Crystal record: In3Al2As5 (C2/m)

In3Al2As5 was derived from In3Al2P5 (C2/m; itself made from InP by substitution) by replacing P by As.

VASP relaxed the cell in r2SCAN, with PBE PAW potentials (Al, As, In_d), a 450 eV cutoff, Gaussian smearing of 0.1 eV. That geometry also served for the hybrid HSE06 (VASP). A copy was also relaxed with PBEsol (VASP) and the machine-learned potential PET-OMat-S.

Computing times, on virtual CPUs of a shared Intel Xeon server
Method | k-points | One run
r2SCAN (VASP) | 8×8×8 | not given
r2SCAN (GPAW) | 8×8×8 | 24 min on 8 CPUs
PBEsol (VASP) | 8×8×8 | not given
v2-sregTM (VASP) | 8×8×8 | not given
HSE06 (VASP) | 8×8×8 | not given
PET-OMat-S | n/a | under 1 s on 1 CPU
One run is the wall time to compute the 10-atom cell from scratch, at fixed geometry with those k-points, plus any analysis of its bands, orbitals and charges, which differs between methods. HSE06 (VASP) takes its exact exchange from every second k-point along each axis.

HSE06 tends to make a metal's bands too wide and its moments too large, so a GGA is often nearer to measurement. The density of states is a broadened average over interpolated bands, and can be 20% or more from the value at the Fermi level itself.

The crystal is monoclinic (C2/m). Its primitive cell in extended XYZ format, in Å:
10
Lattice="-3.8811 0 0 1.9406 6.5097 0.0053 1.9406 1.6607 -8.3424" pbc="T T T"
Al -1.941 2.99 -1.697
Al 1.941 5.181 -6.64
As 0 1.321 -2.418
As 1.941 4.085 -4.169
As 0 6.849 -5.919
As 0 3.654 -7.545
As 0 4.516 -0.792
In 0 0 0
In 0 5.908 -3.254
In 0 2.263 -5.084

Property | r2SCAN | HSE06 | PBEsol | PET-OMat-S
Formation energy (eV/atom) | −0.184 | n/a | −0.118 | −0.088
Volume per atom (Å³) | 21.08 | n/a | 20.83 | 21.75
Bulk modulus (GPa) | n/a | n/a | n/a | 63
Density of states at E_F (states/eV per atom) | 0.45 | 0.38 | 0.48 | n/a

It has no band gap in r2SCAN, and the states at the Fermi level are mainly As p. It has none in HSE06 either. The tight-binding model GFN1-xTB has no result, as it failed a test of convergence.

At 0 K, PET-OMat-S finds it unstable, with imaginary vibration in a supercell of 40 atoms (down to 25i cm⁻¹).